Crystal record: Ti4MoN5 (C2/m)

The starting structure is that of TiN (Fm-3m), with 1/5 of the Ti replaced by Mo in one ordered arrangement.

The DFT code relaxed the cell in PBEsol, with the DFT code's soft PAW datasets, plane waves to 420 eV, Gaussian smearing of 0.1 eV. A copy was also relaxed with the machine-learned potential PET-MAD-S 1.6.

Computing times, on virtual CPUs of a shared Intel Xeon (Granite Rapids) server
Method | k-points | One run
PBEsol | 11×11×11 | 78 s on 4 CPUs
PET-MAD-S 1.6 | n/a | under 1 s on 1 CPU
One run is the wall time to compute the 10-atom cell from scratch, at fixed geometry with those k-points, plus any analysis of its bands, orbitals and charges, which differs between methods.

The density of states is a broadened average over interpolated bands, and can be 20% or more from the value at the Fermi level itself.

data_Ti4MoN5
_symmetry_space_group_name_H-M 'C2/m'
_symmetry_Int_Tables_number 12
_cell_length_a 9.926
_cell_length_b 2.968
_cell_length_c 7.352
_cell_angle_alpha 90
_cell_angle_beta 119.83
_cell_angle_gamma 90
loop_
_atom_site_label
_atom_site_fract_x
_atom_site_fract_y
_atom_site_fract_z
N1 0.6056 0 0.394
N2 0.7962 0 0.1918
N3 0 0 0
Ti1 0.404 0 0.1086
Ti2 0.2102 0 0.301
Mo1 0 0 0.5

Property | PBEsol | PET-MAD-S 1.6
Formation energy (eV/atom) | −1.628 | −1.666
Volume per atom (Å³) | 9.39 | 9.59
Bulk modulus (GPa) | 310 | 275
Density of states at E_F (states/eV per atom) | 0.38 | n/a
Shear modulus (GPa) | 176 | 128
Highest phonon at Γ (cm⁻¹) | 623 | 598

It has no band gap in PBEsol, and the states at the Fermi level are mainly Ti d.

At 0 K, PBEsol finds no imaginary vibration at the zone centre, though PET-MAD-S 1.6 finds it unstable, with imaginary vibration at the zone centre (down to 110i cm⁻¹).